Relaxed structures: Rb4Al5In

In Rb4Al5In, a fraction x of the Al atoms was replaced by Ga. Every composition used one cell of 10 atoms with 5 of these sites, and the atoms and the lattice relaxed.

Rb4Al3InGa2 (Imm2), relaxed in PBEsol (GPAW):
{"group": "Imm2", "cell": {"a": 6.368, "b": 15.184, "c": 6.484}, "sites": [["Al", "2a", 0, 0, 0.7196], ["Al", "4c", 0.207, 0.5, 0.4987], ["Ga", "4d", 0, 0.1378, 0.9897], ["In", "2a", 0, 0, 0.3035], ["Rb", "4d", 0, 0.2515, 0.4966], ["Rb", "4d", 0, 0.3873, 0.0034]]}

Rb4Al3InGa2 (Imm2), relaxed in r2SCAN (VASP):
{"group": "Imm2", "cell": {"a": 6.385, "b": 15.393, "c": 6.513}, "sites": [["Al", "2a", 0, 0, 0.2774], ["Al", "4c", 0.2079, 0.5, 0.5005], ["Ga", "4d", 0, 0.135, 0.012], ["In", "2a", 0, 0, 0.6958], ["Rb", "4d", 0, 0.2515, 0.5049], ["Rb", "4d", 0, 0.3869, 0.996]]}

Rb4Al2InGa3 (Cm), relaxed in PBEsol (GPAW):
{"group": "Cm", "cell": {"a": 9.024, "b": 15.2, "c": 6.315, "beta": 134.33}, "sites": [["Al", "2a", 0.0011, 0, 0.2964], ["Al", "2a", 0.2789, 0, 0.2755], ["Ga", "2a", 0.0037, 0, 0.707], ["Ga", "4b", 0.0095, 0.1375, 0.011], ["In", "2a", 0.1977, 0.5, 0.6947], ["Rb", "4b", 0.003, 0.2474, 0.5049], ["Rb", "4b", 0.4968, 0.1123, 0.9973]]}

Rb4Al2InGa3 (Cm), relaxed in r2SCAN (VASP):
{"group": "Cm", "cell": {"a": 9.048, "b": 15.409, "c": 6.321, "beta": 134.28}, "sites": [["Al", "2a", 0.2246, 0.5, 0.7293], ["Al", "2a", 0.4994, 0.5, 0.7045], ["Ga", "2a", 0.4958, 0.5, 0.293], ["Ga", "4b", 0.4893, 0.3652, 0.9867], ["In", "2a", 0.303, 0, 0.3067], ["Rb", "4b", 0.0035, 0.3874, 0.0033], ["Rb", "4b", 0.4959, 0.2529, 0.4933]]}

Rb4AlInGa4 (Imm2), relaxed in HSE06 (VASP):
{"group": "Imm2", "cell": {"a": 6.302, "b": 15.573, "c": 6.479}, "sites": [["Al", "2a", 0, 0, 0.7242], ["Ga", "4c", 0.2022, 0.5, 0.4959], ["Ga", "4d", 0, 0.1345, 0.9907], ["In", "2a", 0, 0, 0.3025], ["Rb", "4d", 0, 0.2544, 0.4971], ["Rb", "4d", 0, 0.3884, 0.0029]]}

Rb4AlInGa4 (Imm2), relaxed in PBEsol (GPAW):
{"group": "Imm2", "cell": {"a": 6.278, "b": 15.201, "c": 6.432}, "sites": [["Al", "2a", 0, 0, 0.2776], ["Ga", "4c", 0.2024, 0.5, 0.5033], ["Ga", "4d", 0, 0.1375, 0.0087], ["In", "2a", 0, 0, 0.6985], ["Rb", "4d", 0, 0.2539, 0.5026], ["Rb", "4d", 0, 0.3881, 0.9972]]}

Rb4AlInGa4 (Imm2), relaxed in r2SCAN (VASP):
{"group": "Imm2", "cell": {"a": 6.287, "b": 15.4, "c": 6.451}, "sites": [["Al", "2a", 0, 0, 0.7263], ["Ga", "4c", 0.2025, 0.5, 0.4961], ["Ga", "4d", 0, 0.135, 0.9904], ["In", "2a", 0, 0, 0.3024], ["Rb", "4d", 0, 0.2544, 0.4964], ["Rb", "4d", 0, 0.3879, 0.0028]]}

Rb4InGa5 (Imm2), relaxed in PBEsol (GPAW):
{"group": "Imm2", "cell": {"a": 6.259, "b": 15.205, "c": 6.403}, "sites": [["Ga", "2a", 0, 0, 0.7198], ["Ga", "4c", 0.2034, 0.5, 0.495], ["Ga", "4d", 0, 0.1373, 0.9901], ["In", "2a", 0, 0, 0.302], ["Rb", "4d", 0, 0.2529, 0.4985], ["Rb", "4d", 0, 0.3886, 0.0055]]}

Rb4InGa5 (Imm2), relaxed in r2SCAN (VASP):
{"group": "Imm2", "cell": {"a": 6.264, "b": 15.381, "c": 6.424}, "sites": [["Ga", "2a", 0, 0, 0.2768], ["Ga", "4c", 0.2033, 0.5, 0.5055], ["Ga", "4d", 0, 0.135, 0.0109], ["In", "2a", 0, 0, 0.6975], ["Rb", "4d", 0, 0.2532, 0.5025], ["Rb", "4d", 0, 0.3884, 0.994]]}
